ScZr2Al (Fm-3m)

This crystal was built from HfZr2Ga (Fm-3m; itself made from Zr2TiAl by substitution) by replacing Ga by Al, then replacing Hf by Sc.

Method
Structure relaxed by PBE in the program VASP. Also run on that structure: rSCAN (VASP). Relaxed separately: the machine-learned potential PET-OMat-S.

Computing times, on virtual CPUs of a shared server
Method | k-points | One run
PBE (VASP) | 9×9×9 | 31 s on 1 CPU
rSCAN (VASP) | 9×9×9 | 96 s on 1 CPU
PET-OMat-S | n/a | under 1 s on 1 CPU
One run is the wall time to compute the 4-atom cell from scratch, at fixed geometry with those k-points, plus any analysis of its bands, orbitals and charges, which differs between methods.

A machine-learned potential finds that this structure, once disturbed, distorts and gains at least 139 meV per atom. The density of states is a broadened average over interpolated bands, and can be 20% or more from the value at the Fermi level itself. The Fermi velocity is from interpolated bands, which at times puts it 10 to 20% too low.

Structure
The crystal is cubic (Fm-3m). Its primitive cell in JSON:
{"lattice_angstrom": [[0.0, 3.4799, 3.4799], [3.4799, 0.0, 3.4799], [3.4799, 3.4799, 0.0]], "species": ["Al", "Zr", "Zr", "Sc"], "fractional": [[0.0, 0.0, 0.0], [0.75, 0.75, 0.75], [0.25, 0.25, 0.25], [0.5, 0.5, 0.5]]}

Properties
Method | Formation energy (eV/atom) | Volume per atom (Å³) | Density of states at E_F (states/eV per atom) | Mean Fermi velocity (10⁵ m/s)
PBE | −0.123 | 21.07 | 0.99 | 2.5
PET-OMat-S | −0.124 | 21.07 | n/a | n/a
rSCAN | n/a | n/a | 0.80 | 2.7

It has no band gap in PBE, and the states at the Fermi level are mainly Zr d and Sc d.

Stability
At 0 K, PET-OMat-S finds it unstable against strain.